Relaxed structures: RbGdSe2

In RbGdSe2, a fraction x of the Rb atoms was replaced by Cs. Every composition used one cell of 16 atoms with 4 of these sites, and the atoms and the lattice relaxed.

RbGdSe2 (R-3m), spin-polarized, relaxed in PBEsol:
{"group": "R-3m", "cell": {"a": 4.216, "c": 23.547}, "sites": [["Gd", "3b", 0, 0, 0.5], ["Rb", "3a", 0, 0, 0], ["Se", "6c", 0, 0, 0.2327]]}

RbGdSe2 (R-3m), spin-polarized, relaxed in r2SCAN:
{"group": "R-3m", "cell": {"a": 4.27, "c": 23.846}, "sites": [["Gd", "3b", 0, 0, 0.5], ["Rb", "3a", 0, 0, 0], ["Se", "6c", 0, 0, 0.2325]]}

RbGdSe2 (R-3m), spin-polarized, relaxed in HISS:
{"group": "R-3m", "cell": {"a": 4.267, "c": 23.806}, "sites": [["Gd", "3b", 0, 0, 0.5], ["Rb", "3a", 0, 0, 0], ["Se", "6c", 0, 0, 0.2325]]}

CsRb3Gd4Se8 (R-3m), spin-polarized, relaxed in r2SCAN:
{"group": "R-3m", "cell": {"a": 8.552, "c": 24.21}, "sites": [["Cs", "3a", 0, 0, 0], ["Gd", "3b", 0, 0, 0.5], ["Gd", "9d", 0, 0.5, 0.5], ["Rb", "9e", 0, 0.5, 0], ["Se", "6c", 0, 0, 0.2322], ["Se", "18h", 0.0017, 0.5009, 0.2311]]}

CsRb3Gd4Se8 (R-3m), spin-polarized, relaxed in HISS:
{"group": "R-3m", "cell": {"a": 8.547, "c": 24.141}, "sites": [["Cs", "3a", 0, 0, 0], ["Gd", "3b", 0, 0, 0.5], ["Gd", "9d", 0, 0.5, 0.5], ["Rb", "9e", 0, 0.5, 0], ["Se", "6c", 0, 0, 0.2321], ["Se", "18h", 0.0015, 0.5008, 0.2312]]}

CsRbGd2Se4 (P2/m), spin-polarized, relaxed in PBEsol:
{"group": "P2/m", "cell": {"a": 7.321, "b": 4.226, "c": 8.418, "beta": 106.89}, "sites": [["Cs", "1a", 0, 0, 0], ["Gd", "1f", 0, 0.5, 0.5], ["Gd", "1g", 0.5, 0, 0.5], ["Rb", "1e", 0.5, 0.5, 0], ["Se", "2m", 0.2328, 0, 0.6938], ["Se", "2n", 0.2708, 0.5, 0.3089]]}

CsRbGd2Se4 (P2/m), spin-polarized, relaxed in r2SCAN:
{"group": "P2/m", "cell": {"a": 7.416, "b": 4.281, "c": 8.546, "beta": 106.86}, "sites": [["Cs", "1a", 0, 0, 0], ["Gd", "1f", 0, 0.5, 0.5], ["Gd", "1g", 0.5, 0, 0.5], ["Rb", "1e", 0.5, 0.5, 0], ["Se", "2m", 0.2327, 0, 0.6927], ["Se", "2n", 0.2713, 0.5, 0.3101]]}

CsRbGd2Se4 (P2/m), spin-polarized, relaxed in HISS:
{"group": "P2/m", "cell": {"a": 7.413, "b": 4.279, "c": 8.515, "beta": 106.91}, "sites": [["Cs", "1a", 0, 0, 0], ["Gd", "1f", 0, 0.5, 0.5], ["Gd", "1g", 0.5, 0, 0.5], ["Rb", "1e", 0.5, 0.5, 0], ["Se", "2m", 0.2326, 0, 0.693], ["Se", "2n", 0.271, 0.5, 0.3095]]}

Cs3RbGd4Se8 (R-3m), spin-polarized, relaxed in r2SCAN:
{"group": "R-3m", "cell": {"a": 8.571, "c": 24.831}, "sites": [["Cs", "9d", 0, 0.5, 0.5], ["Gd", "3a", 0, 0, 0], ["Gd", "9e", 0, 0.5, 0], ["Rb", "3b", 0, 0, 0.5], ["Se", "6c", 0, 0, 0.271], ["Se", "18h", 0.0014, 0.5007, 0.2702]]}

Cs3RbGd4Se8 (R-3m), spin-polarized, relaxed in HISS:
{"group": "R-3m", "cell": {"a": 8.569, "c": 24.708}, "sites": [["Cs", "9e", 0, 0.5, 0], ["Gd", "3b", 0, 0, 0.5], ["Gd", "9d", 0, 0.5, 0.5], ["Rb", "3a", 0, 0, 0], ["Se", "6c", 0, 0, 0.2292], ["Se", "18h", 0.0013, 0.5006, 0.77]]}

CsGdSe2 (R-3m), spin-polarized, relaxed in r2SCAN:
{"group": "R-3m", "cell": {"a": 4.289, "c": 25.097}, "sites": [["Cs", "3a", 0, 0, 0], ["Gd", "3b", 0, 0, 0.5], ["Se", "6c", 0, 0, 0.2289]]}

CsGdSe2 (R-3m), spin-polarized, relaxed in HISS:
{"group": "R-3m", "cell": {"a": 4.289, "c": 24.951}, "sites": [["Cs", "3a", 0, 0, 0], ["Gd", "3b", 0, 0, 0.5], ["Se", "6c", 0, 0, 0.2291]]}
